Relaxed structures: Fe2Pt3PdNi2

The amount of Co in Fe2Pt3PdNi2 was varied, by putting it in place of one Fe atom in cells of 32 and 16 atoms. In each cell the atoms and the lattice relaxed.

Co substituting for Fe in Fe2Pt3PdNi2 (Cmmm), 12.5% Co, spin-polarized, relaxed in PBE:
{"group": "Fmm2", "cell": {"a": 7.746, "b": 15.408, "c": 14.676}, "sites": [["Co", "4a", 0, 0, 0.375], ["Fe", "4a", 0, 0, 0.1246], ["Fe", "4a", 0, 0, 0.6256], ["Fe", "4a", 0, 0, 0.8748], ["Fe", "8c", 0, 0.2499, 0.1248], ["Fe", "8c", 0, 0.25, 0.3752], ["Ni", "16e", 0.2493, 0.1249, 0.375], ["Ni", "16e", 0.25, 0.125, 0.125], ["Pd", "8b", 0.25, 0.25, 0.5], ["Pd", "8d", 0.2499, 0, 0.2501], ["Pt", "8b", 0.25, 0.25, 0.25], ["Pt", "8c", 0, 0.1246, 0.2501], ["Pt", "8c", 0, 0.1247, 0.7501], ["Pt", "8c", 0, 0.1253, 0.5], ["Pt", "8c", 0, 0.1254, 0.9998], ["Pt", "8d", 0.2498, 0, 0.4997]]}

Co substituting for Fe in Fe2Pt3PdNi2 (Cmmm), 25% Co, spin-polarized, relaxed in PBE:
16
Lattice="3.6595 -3.8546 3.8699 3.6595 3.8546 3.8699 -3.6595 -3.8546 3.8699" pbc="T T T"
Ni 1.83 -1.93 1.938
Fe -1.826 -3.855 3.87
Co 1.829 -3.855 3.87
Pt 0.003 -1.933 3.87
Pt 3.657 -1.925 3.87
Fe 1.83 0 3.87
Pt 3.657 1.925 3.87
Ni 1.83 -5.779 5.802
Pd 0.001 -3.855 5.803
Pt 3.656 -3.855 5.803
Ni 1.83 -1.93 5.802
Ni 5.49 -1.924 5.808
Pd 3.661 0 5.807
Fe 1.827 -3.855 7.74
Pt 3.663 -1.921 7.74
Pt 3.656 -3.855 9.677
